Relaxed structures: InAlPSb

In InAlPSb, one P atom in 9 was replaced by Si or Ge. All runs used one cell of 36 atoms, in which the atoms and the lattice relaxed.

Si substituting for P in InAlPSb (P3m1), 1 in 9, relaxed in PBE (VASP):
{"group": "R3m", "cell": {"a": 12.681, "c": 21.611}, "sites": [["Al", "9b", 0.1099, 0.5549, 0.4561], ["Al", "9b", 0.1099, 0.555, 0.7906], ["Al", "9b", 0.111, 0.5555, 0.1233], ["In", "3a", 0, 0, 0.2728], ["In", "3a", 0, 0, 0.6061], ["In", "3a", 0, 0, 0.9347], ["In", "18c", 0.0013, 0.3362, 0.6045], ["P", "3a", 0, 0, 0.1531], ["P", "3a", 0, 0, 0.486], ["P", "18c", 0.0009, 0.3351, 0.8186], ["Sb", "9b", 0.1084, 0.5542, 0.3303], ["Sb", "9b", 0.1093, 0.2186, 0.9993], ["Sb", "9b", 0.1095, 0.5548, 0.998], ["Si", "3a", 0, 0, 0.8159]]}

Ge substituting for P in InAlPSb (P3m1), 1 in 9, relaxed in PBE (VASP):
{"group": "R3m", "cell": {"a": 12.696, "c": 21.625}, "sites": [["Al", "9b", 0.1071, 0.5535, 0.4557], ["Al", "9b", 0.1099, 0.5549, 0.7908], ["Al", "9b", 0.1111, 0.2222, 0.4566], ["Ge", "3a", 0, 0, 0.8145], ["In", "3a", 0, 0, 0.2731], ["In", "3a", 0, 0, 0.6064], ["In", "3a", 0, 0, 0.9352], ["In", "18c", 0.0014, 0.3366, 0.6046], ["P", "3a", 0, 0, 0.1533], ["P", "3a", 0, 0, 0.4862], ["P", "18c", 0.001, 0.3355, 0.8186], ["Sb", "9b", 0.108, 0.554, 0.33], ["Sb", "9b", 0.1093, 0.2186, 0.9996], ["Sb", "9b", 0.1093, 0.5547, 0.9979]]}
